AuScO2 (P3m1)

This crystal was modelled from AuAlO2 (P3m1; itself made from CdO by substitution) by replacing Al by Sc.

Method
The geometry is from PBE+D3(BJ) (VASP, 520 eV cutoff) under symmetry constraints.

Computing times, on virtual CPUs of a shared server
Method | k-points | One run
PBE+D3(BJ) (VASP) | 15×15×6 | 1.7 min on 1 CPU
One run is the wall time to compute the 4-atom cell from scratch, at fixed geometry with those k-points, plus any analysis of its bands, orbitals and charges, which differs between methods.

The cell's proportions changed by 34% as it relaxed. A machine-learned potential finds that this structure, once disturbed, distorts and gains at least 564 meV per atom.

Structure
The crystal is trigonal (P3m1). Its primitive cell in POSCAR format:
AuScO2
1.0
3.4879 0 0
-1.744 3.0206 0
0 0 5.7995
O Sc Au
2 1 1
Direct
0 0 0.8094
0.6667 0.3333 0.426
0 0 0.4887
0.6667 0.3333 0.0457

Sc has 4 O at 1.86 to 2.05 Å; Au has 4 O at 2.21 to 2.44 Å.

Properties
Method | Band gap (eV) | Formation energy (eV/atom) | Volume per atom (Å³)
PBE+D3(BJ) | 0.19 | −1.653 | 15.28